Relaxed structures: AgCrTiS4

One point defect at a time was put into AgCrTiS4: Ti vacancy; Cr-on-Ti antisite; Cr interstitial. The perfect cell has 28 atoms. Its lattice was held, and the atoms relaxed.

A neutral Ti vacancy in AgCrTiS4 (P2/m), 28-atom cell, spin-polarized, relaxed in r2SCAN:
27
Lattice="-5.9798 3.4874 -0.0181 5.9798 3.4874 0.0181 0.1798 -3.4874 -12.7069" pbc="T T T"
Ag 0.195 -3.453 -12.668
S -1.793 -0.092 -10.985
S 4.153 -0.084 -10.967
S 1.127 -1.818 -10.791
S 1.138 1.633 -10.796
Ti -2.653 1.65 -9.565
Cr 0.111 -0.085 -9.454
Ti 3.269 1.671 -9.541
Cr 0.109 3.388 -9.494
S 2.162 -0.113 -8.17
S 2.143 3.423 -8.23
S 5.149 1.634 -8.094
S -0.848 1.663 -8.078
Ag 3.098 1.589 -6.374
Ag -2.875 1.75 -6.039
S -5.068 1.886 -4.657
S 1.103 1.887 -4.654
S 4.078 3.259 -4.696
S -1.869 3.255 -4.01
Cr 0.073 0.151 -3.373
Cr 0.292 3.755 -3.25
Ti 2.877 1.925 -3.053
S -1.231 2.057 -2.408
S -0.906 5.438 -1.908
S -4.23 3.787 -1.776
S 1.966 3.567 -1.696
Ag 0.004 3.32 -0.073

A neutral Ti vacancy in AgCrTiS4 (P2/m), 28-atom cell, spin-polarized, relaxed in PBEsol:
27
Lattice="-5.854 3.4249 0.0019 5.854 3.4249 -0.0019 0.2174 -3.4249 -12.3565" pbc="T T T"
Ag 0.217 -3.381 -12.316
S -1.725 -0.064 -10.734
S 4.088 -0.049 -10.734
S 1.109 -1.746 -10.481
S 1.126 1.626 -10.477
Ti -2.528 1.65 -9.28
Ti 3.293 1.675 -9.266
Cr 0.083 -0.05 -9.173
Cr 0.088 3.356 -9.221
S 2.103 3.39 -7.985
S 2.121 -0.084 -7.934
S 5.117 1.629 -7.791
S -0.764 1.671 -7.769
Ag 3.072 1.562 -6.185
Ag -2.784 1.744 -5.923
S -4.951 1.804 -4.561
S 1.025 1.827 -4.597
S 3.992 3.228 -4.558
S -1.822 3.193 -3.935
Cr 0.132 0.091 -3.301
Cr 0.332 3.646 -3.16
Ti 2.775 1.827 -3.011
S -1.166 1.954 -2.336
S -0.875 5.301 -1.861
S -4.117 3.617 -1.686
S 1.959 3.516 -1.633
Ag -0.005 3.263 -0.1

A neutral Ti vacancy in AgCrTiS4 (P2/m), 28-atom cell, spin-polarized, relaxed in r2SCAN+rVV10:
27
Lattice="-5.9543 3.4741 -0.0085 5.9543 3.4741 0.0085 0.199 -3.4741 -12.5507" pbc="T T T"
Ag 0.192 -3.389 -12.536
S -1.8 -0.088 -10.878
S 4.129 -0.08 -10.866
S 1.119 -1.805 -10.679
S 1.129 1.628 -10.687
Ti -2.639 1.641 -9.448
Ti 3.252 1.667 -9.434
Cr 0.107 3.378 -9.379
Cr 0.101 -0.081 -9.343
S 2.146 -0.112 -8.067
S 2.134 3.411 -8.112
S 5.135 1.627 -7.985
S -0.837 1.661 -7.955
Ag 3.116 1.541 -6.277
Ag -2.833 1.75 -5.967
S -5.031 1.872 -4.617
S 1.105 1.88 -4.613
S 4.087 3.247 -4.648
S -1.843 3.245 -3.955
Cr 0.101 0.144 -3.323
Cr 0.32 3.737 -3.202
Ti 2.873 1.914 -3.007
S -1.208 2.035 -2.348
S -0.883 5.415 -1.859
S 2.003 3.575 -1.657
S -4.157 3.74 -1.721
Ag -0.02 3.305 -0.102

A neutral Cr-on-Ti antisite in AgCrTiS4 (P2/m), 28-atom cell, spin-polarized, relaxed in r2SCAN:
28
Lattice="-5.9798 3.4874 -0.0181 5.9798 3.4874 0.0181 0.1798 -3.4874 -12.7069" pbc="T T T"
S -1.866 0.003 -10.99
S 4.114 -0.003 -10.972
S 1.093 -1.744 -10.814
S 1.094 1.744 -10.81
Ti -2.733 1.744 -9.571
Ti 3.254 1.744 -9.569
Cr 0.059 0 -9.494
Cr 0.059 3.487 -9.494
S 2.091 0.002 -8.216
S 2.091 3.485 -8.216
S -0.882 1.744 -8.109
S 5.104 1.744 -8.095
Ag -2.965 1.744 -6.334
Ag 3.116 1.744 -6.32
S 1.051 1.744 -4.609
S -1.928 0.024 -4.488
S -4.911 1.744 -4.548
S -1.928 3.463 -4.488
Cr 0.123 0.014 -3.241
Cr 0.123 3.473 -3.241
Cr -2.995 1.744 -3.104
Ti 2.915 1.744 -3.12
S -0.936 1.744 -1.887
S -0.918 5.231 -1.9
S -3.946 3.482 -1.767
S 2.033 3.493 -1.749
Ag 0.014 0.007 -0.023
Ag 0.014 3.481 -0.023

A neutral Cr-on-Ti antisite in AgCrTiS4 (P2/m), 28-atom cell, spin-polarized, relaxed in PBEsol:
28
Lattice="-5.854 3.4249 0.0019 5.854 3.4249 -0.0019 0.2174 -3.4249 -12.3565" pbc="T T T"
S -1.792 0.003 -10.741
S 4.062 -0.003 -10.743
S 1.097 -1.712 -10.518
S 1.104 1.712 -10.5
Ti -2.575 1.712 -9.279
Ti 3.285 1.712 -9.287
Cr 0.053 -0.001 -9.233
Cr 0.053 3.426 -9.233
S 2.065 0.001 -7.982
S 2.065 3.424 -7.982
S -0.765 1.712 -7.81
S 5.092 1.712 -7.803
Ag -2.859 1.712 -6.178
Ag 3.058 1.712 -6.161
S 0.967 1.712 -4.568
S -4.829 1.712 -4.459
S -1.877 0.039 -4.355
S -1.877 3.386 -4.355
Cr 0.165 0.006 -3.145
Ti 2.785 1.712 -3.1
Cr 0.165 3.419 -3.145
Cr -2.976 1.712 -2.999
S -0.917 1.712 -1.864
S -0.887 5.137 -1.866
S -3.851 3.415 -1.648
S 2.003 3.434 -1.649
Ag -5.847 3.421 -0.014
Ag 0.007 3.428 -0.016

A neutral Cr-on-Ti antisite in AgCrTiS4 (P2/m), 28-atom cell, spin-polarized, relaxed in r2SCAN+rVV10:
28
Lattice="-5.9543 3.4741 -0.0085 5.9543 3.4741 0.0085 0.199 -3.4741 -12.5507" pbc="T T T"
S -1.853 0.003 -10.879
S 4.102 -0.003 -10.871
S 1.104 -1.737 -10.693
S 1.106 1.737 -10.689
Ti -2.701 1.737 -9.45
Ti 3.262 1.737 -9.458
Cr 0.067 0 -9.375
Cr 0.067 3.474 -9.375
S 2.091 0.002 -8.105
S 2.091 3.472 -8.105
S -0.854 1.737 -7.982
S 5.108 1.737 -7.977
Ag -2.939 1.737 -6.255
Ag 3.104 1.737 -6.25
S 1.04 1.737 -4.578
S -4.894 1.737 -4.508
S -1.91 0.024 -4.443
S -1.91 3.451 -4.443
Cr 0.132 0.014 -3.2
Cr 0.132 3.46 -3.2
Cr -2.977 1.737 -3.063
Ti 2.9 1.737 -3.085
S -0.928 1.737 -1.85
S -0.911 5.211 -1.863
S -3.913 3.467 -1.713
S 2.041 3.481 -1.705
Ag 0.014 0.004 -0.021
Ag 0.014 3.47 -0.021

A neutral Cr interstitial in AgCrTiS4 (P2/m), 28-atom cell, spin-polarized, relaxed in r2SCAN:
{"group": "C2/m", "cell": {"a": 11.96, "b": 6.975, "c": 13.985, "beta": 114.68}, "sites": [["Ag", "4e", 0.25, 0.25, 0], ["Ag", "4i", 0.2453, 0, 0.4991], ["Cr", "2b", 0, 0.5, 0], ["Cr", "8j", 0.117, 0.2527, 0.7495], ["S", "4i", 0.0123, 0, 0.3545], ["S", "4i", 0.014, 0.5, 0.3609], ["S", "4i", 0.2427, 0.5, 0.144], ["S", "4i", 0.246, 0, 0.1445], ["S", "8j", 0.0098, 0.2532, 0.8681], ["S", "8j", 0.234, 0.2511, 0.6454], ["Ti", "4i", 0.121, 0.5, 0.253], ["Ti", "4i", 0.1228, 0, 0.2454]]}

A neutral Cr interstitial in AgCrTiS4 (P2/m), 28-atom cell, spin-polarized, relaxed in PBEsol:
{"group": "C2/m", "cell": {"a": 11.708, "b": 6.85, "c": 13.58, "beta": 114.51}, "sites": [["Ag", "4e", 0.25, 0.25, 0], ["Ag", "4i", 0.2467, 0, 0.4992], ["Cr", "2b", 0, 0.5, 0], ["Cr", "8j", 0.1087, 0.2541, 0.7512], ["S", "4i", 0.0125, 0, 0.3609], ["S", "4i", 0.0151, 0.5, 0.3664], ["S", "4i", 0.2488, 0.5, 0.1459], ["S", "4i", 0.2499, 0.5, 0.8547], ["S", "8j", 0.0074, 0.2529, 0.8747], ["S", "8j", 0.2289, 0.2515, 0.645], ["Ti", "4i", 0.119, 0.5, 0.2521], ["Ti", "4i", 0.1199, 0, 0.2477]]}

A neutral Cr interstitial in AgCrTiS4 (P2/m), 28-atom cell, spin-polarized, relaxed in r2SCAN+rVV10:
{"group": "C2/m", "cell": {"a": 11.909, "b": 6.948, "c": 13.815, "beta": 114.7}, "sites": [["Ag", "4e", 0.25, 0.25, 0], ["Ag", "4i", 0.2451, 0, 0.499], ["Cr", "2b", 0, 0.5, 0], ["Cr", "8j", 0.1172, 0.2529, 0.7489], ["S", "4i", 0.0115, 0, 0.3572], ["S", "4i", 0.0133, 0.5, 0.3636], ["S", "4i", 0.2419, 0.5, 0.1441], ["S", "4i", 0.2448, 0, 0.1441], ["S", "8j", 0.0106, 0.2525, 0.8691], ["S", "8j", 0.2338, 0.2511, 0.6437], ["Ti", "4i", 0.1198, 0.5, 0.2539], ["Ti", "4i", 0.1217, 0, 0.2465]]}
